Relaxed structures: AgInBi2

Biaxial strain was applied to AgInBi2 in the (001) plane. Positive strain is tensile. Indices refer to the conventional cell of the ordered crystal (Immm). The atoms and the rest of the lattice relaxed, so that the only stress is the imposed one.

AgInBi2 (Immm), unstable to distortion according to a learned potential, relaxed in PBE (VASP):
{"group": "Immm", "cell": {"a": 3.541, "b": 4.678, "c": 13.877}, "sites": [["Ag", "2b", 0, 0.5, 0.5], ["Bi", "4i", 0, 0, 0.1827], ["In", "2d", 0, 0.5, 0]]}

AgInBi2 (Immm), -2% biaxial strain in the (001) plane, relaxed in PBE (VASP):
{"group": "Immm", "cell": {"a": 3.47, "b": 4.584, "c": 14.25}, "sites": [["Ag", "2b", 0, 0.5, 0.5], ["Bi", "4i", 0, 0, 0.1818], ["In", "2d", 0, 0.5, 0]]}

AgInBi2 (Immm), -1% biaxial strain in the (001) plane, relaxed in PBE (VASP):
{"group": "Immm", "cell": {"a": 3.505, "b": 4.631, "c": 14.068}, "sites": [["Ag", "2b", 0, 0.5, 0.5], ["Bi", "4i", 0, 0, 0.1822], ["In", "2d", 0, 0.5, 0]]}

AgInBi2 (Immm), +1% biaxial strain in the (001) plane, relaxed in PBE (VASP):
{"group": "Immm", "cell": {"a": 3.576, "b": 4.725, "c": 13.679}, "sites": [["Ag", "2b", 0, 0.5, 0.5], ["Bi", "4i", 0, 0, 0.1836], ["In", "2d", 0, 0.5, 0]]}

AgInBi2 (Immm), +2% biaxial strain in the (001) plane, relaxed in PBE (VASP):
{"group": "Immm", "cell": {"a": 3.611, "b": 4.771, "c": 13.492}, "sites": [["Ag", "2b", 0, 0.5, 0.5], ["Bi", "4i", 0, 0, 0.1845], ["In", "2d", 0, 0.5, 0]]}

AgInBi2 (Immm), +2% biaxial strain in the (001) plane, other dimensions held, relaxed in PBE (VASP):
{"group": "Immm", "cell": {"a": 3.611, "b": 4.771, "c": 13.879}, "sites": [["Ag", "2b", 0, 0.5, 0.5], ["Bi", "4i", 0, 0, 0.183], ["In", "2d", 0, 0.5, 0]]}
